Relaxed structures: Hf2S2SeTe

In Hf2S2SeTe, one Hf atom in 8 (next to 5 S and 1 Se) was replaced by Nb or Ta. All runs used one cell of 24 atoms, in which the atoms and the lattice relaxed.

Nb substituting for Hf (next to 5 S and 1 Se) in Hf2S2SeTe (Pm), 1 in 8, relaxed in PBE+D3(BJ) (GPAW):
24
Lattice="0 -7.0911 0 6.207 -3.5456 0.1146 0.2554 3.5456 12.8913" pbc="T T T"
Se 4.298 -7.091 1.647
Se 4.367 -3.546 1.623
S 1.293 -5.37 1.787
S 1.293 -1.722 1.787
Nb 2.239 -7.091 3.327
Hf 5.402 -8.872 3.369
Hf 5.402 -5.311 3.369
Hf 2.265 -3.546 3.373
S 4.241 -7.091 4.827
S 1.268 -5.372 4.862
S 4.32 -3.546 4.875
S 1.268 -1.72 4.862
Te 5.248 -5.329 7.712
Te 5.248 -1.762 7.712
S 2.149 -3.546 8.141
S 2.158 0 8.16
Hf 1.091 -1.773 9.552
Hf 1.091 1.773 9.552
Hf 4.15 -3.546 9.714
Hf 4.15 0 9.762
Se 5.222 -5.309 11.356
Se 5.222 -1.782 11.356
Te 2.089 -3.546 11.662
Te 2.076 0 11.684

Ta substituting for Hf (next to 5 S and 1 Se) in Hf2S2SeTe (Pm), 1 in 8, relaxed in PBE+D3(BJ) (GPAW):
24
Lattice="0 -7.0844 0 6.2048 -3.5422 0.1005 0.2256 3.5422 12.9314" pbc="T T T"
Se 4.282 -7.084 1.65
Se 4.354 -3.542 1.62
S 1.283 -5.373 1.794
S 1.283 -1.712 1.794
Ta 2.232 -7.084 3.336
Hf 5.386 -8.868 3.371
Hf 5.386 -5.301 3.371
Hf 2.259 -3.542 3.371
S 4.223 -7.084 4.834
S 1.261 -5.373 4.872
S 4.304 -3.542 4.881
S 1.261 -1.711 4.872
Te 5.223 -5.324 7.729
Te 5.223 -1.761 7.729
S 2.127 -3.542 8.164
S 2.135 0 8.182
Hf 1.071 -1.772 9.578
Hf 1.071 1.772 9.578
Hf 4.13 -3.542 9.736
Hf 4.13 0 9.78
Se 5.204 -5.305 11.376
Se 5.204 -1.78 11.376
Te 2.072 -3.542 11.686
Te 2.059 0 11.707
